Relaxed structures: La2NiVO6

In La2NiVO6, every Ni atom was replaced by Co or Cu. Each began in the structure of La2NiVO6, and the atoms and the lattice relaxed within its symmetry.

La2NiVO6 (P4/mmm), spin-polarized, unstable to distortion according to a learned potential, relaxed in PBEsol (GPAW):
{"group": "P4/mmm", "cell": {"a": 3.821, "c": 7.719}, "sites": [["La", "2h", 0.5, 0.5, 0.232], ["Ni", "1a", 0, 0, 0], ["O", "2e", 0, 0.5, 0.5], ["O", "2f", 0, 0.5, 0], ["O", "2g", 0, 0, 0.2503], ["V", "1b", 0, 0, 0.5]]}

La2CoVO6 (P4/mmm), spin-polarized, unstable to distortion according to a learned potential, relaxed in PBEsol (GPAW):
{"group": "P4/mmm", "cell": {"a": 3.827, "c": 7.62}, "sites": [["Co", "1a", 0, 0, 0], ["La", "2h", 0.5, 0.5, 0.2329], ["O", "2e", 0, 0.5, 0.5], ["O", "2f", 0, 0.5, 0], ["O", "2g", 0, 0, 0.2483], ["V", "1b", 0, 0, 0.5]]}
